Relaxed structures: Sr5Bi2OSe

In Sr5Bi2OSe, every Se atom was replaced by S or Te. Each began in the structure of Sr5Bi2OSe, and the atoms and the lattice relaxed within its symmetry.

Sr5Bi2OSe (P4/mmm), relaxed in HSE06 (VASP):
{"group": "P4/mmm", "cell": {"a": 4.931, "c": 11.902}, "sites": [["Bi", "2g", 0, 0, 0.2912], ["O", "1d", 0.5, 0.5, 0.5], ["Se", "1c", 0.5, 0.5, 0], ["Sr", "1a", 0, 0, 0], ["Sr", "2e", 0, 0.5, 0.5], ["Sr", "2h", 0.5, 0.5, 0.252]]}

Sr5Bi2OSe (P4/mmm), relaxed in PBEsol (VASP):
{"group": "P4/mmm", "cell": {"a": 4.887, "c": 11.78}, "sites": [["Bi", "2g", 0, 0, 0.2908], ["O", "1d", 0.5, 0.5, 0.5], ["Se", "1c", 0.5, 0.5, 0], ["Sr", "1a", 0, 0, 0], ["Sr", "2e", 0, 0.5, 0.5], ["Sr", "2h", 0.5, 0.5, 0.2527]]}

Sr5Bi2OSe (P4/mmm), relaxed in r2SCAN+rVV10 (VASP):
{"group": "P4/mmm", "cell": {"a": 4.914, "c": 11.852}, "sites": [["Bi", "2g", 0, 0, 0.2912], ["O", "1d", 0.5, 0.5, 0.5], ["Se", "1c", 0.5, 0.5, 0], ["Sr", "1a", 0, 0, 0], ["Sr", "2e", 0, 0.5, 0.5], ["Sr", "2h", 0.5, 0.5, 0.2528]]}

Sr5Bi2OSe (P4/mmm), relaxed in WC (SIESTA):
{"group": "P4/mmm", "cell": {"a": 4.886, "c": 11.749}, "sites": [["Bi", "2g", 0, 0, 0.2907], ["O", "1d", 0.5, 0.5, 0.5], ["Se", "1c", 0.5, 0.5, 0], ["Sr", "1a", 0, 0, 0], ["Sr", "2e", 0, 0.5, 0.5], ["Sr", "2h", 0.5, 0.5, 0.2538]]}

Sr5Bi2OS (P4/mmm), unstable to distortion according to a learned potential, relaxed in PBEsol (VASP):
{"group": "P4/mmm", "cell": {"a": 4.87, "c": 11.652}, "sites": [["Bi", "2g", 0, 0, 0.2891], ["O", "1d", 0.5, 0.5, 0.5], ["S", "1c", 0.5, 0.5, 0], ["Sr", "1a", 0, 0, 0], ["Sr", "2e", 0, 0.5, 0.5], ["Sr", "2h", 0.5, 0.5, 0.2454]]}

Sr5Bi2OS (P4/mmm), unstable to distortion according to a learned potential, relaxed in r2SCAN (VASP):
{"group": "P4/mmm", "cell": {"a": 4.919, "c": 11.772}, "sites": [["Bi", "2g", 0, 0, 0.2894], ["O", "1d", 0.5, 0.5, 0.5], ["S", "1c", 0.5, 0.5, 0], ["Sr", "1a", 0, 0, 0], ["Sr", "2e", 0, 0.5, 0.5], ["Sr", "2h", 0.5, 0.5, 0.2454]]}

Sr5Bi2OS (P4/mmm), unstable to distortion according to a learned potential, relaxed in WC (SIESTA):
{"group": "P4/mmm", "cell": {"a": 4.87, "c": 11.625}, "sites": [["Bi", "2g", 0, 0, 0.2892], ["O", "1d", 0.5, 0.5, 0.5], ["S", "1c", 0.5, 0.5, 0], ["Sr", "1a", 0, 0, 0], ["Sr", "2e", 0, 0.5, 0.5], ["Sr", "2h", 0.5, 0.5, 0.2466]]}

Sr5Bi2OTe (P4/mmm), relaxed in PBEsol (VASP):
{"group": "P4/mmm", "cell": {"a": 4.928, "c": 12.018}, "sites": [["Bi", "2g", 0, 0, 0.2945], ["O", "1d", 0.5, 0.5, 0.5], ["Sr", "1a", 0, 0, 0], ["Sr", "2e", 0, 0.5, 0.5], ["Sr", "2h", 0.5, 0.5, 0.2645], ["Te", "1c", 0.5, 0.5, 0]]}

Sr5Bi2OTe (P4/mmm), relaxed in r2SCAN+rVV10 (VASP):
{"group": "P4/mmm", "cell": {"a": 4.959, "c": 12.098}, "sites": [["Bi", "2g", 0, 0, 0.295], ["O", "1d", 0.5, 0.5, 0.5], ["Sr", "1a", 0, 0, 0], ["Sr", "2e", 0, 0.5, 0.5], ["Sr", "2h", 0.5, 0.5, 0.2647], ["Te", "1c", 0.5, 0.5, 0]]}

Sr5Bi2OTe (P4/mmm), held on the lattice of Sr5Bi2OSe, relaxed in HSE06 (VASP):
{"group": "P4/mmm", "cell": {"a": 4.931, "c": 11.902}, "sites": [["Bi", "2g", 0, 0, 0.2937], ["O", "1d", 0.5, 0.5, 0.5], ["Sr", "1a", 0, 0, 0], ["Sr", "2e", 0, 0.5, 0.5], ["Sr", "2h", 0.5, 0.5, 0.2646], ["Te", "1c", 0.5, 0.5, 0]]}

Sr5Bi2OTe (P4/mmm), held on the lattice of Sr5Bi2OSe, relaxed in PBEsol (VASP):
{"group": "P4/mmm", "cell": {"a": 4.887, "c": 11.779}, "sites": [["Bi", "2g", 0, 0, 0.293], ["O", "1d", 0.5, 0.5, 0.5], ["Sr", "1a", 0, 0, 0], ["Sr", "2e", 0, 0.5, 0.5], ["Sr", "2h", 0.5, 0.5, 0.265], ["Te", "1c", 0.5, 0.5, 0]]}

Sr5Bi2OTe (P4/mmm), held on the lattice of Sr5Bi2OSe, relaxed in r2SCAN (VASP):
{"group": "P4/mmm", "cell": {"a": 4.937, "c": 11.907}, "sites": [["Bi", "2g", 0, 0, 0.2939], ["O", "1d", 0.5, 0.5, 0.5], ["Sr", "1a", 0, 0, 0], ["Sr", "2e", 0, 0.5, 0.5], ["Sr", "2h", 0.5, 0.5, 0.2651], ["Te", "1c", 0.5, 0.5, 0]]}
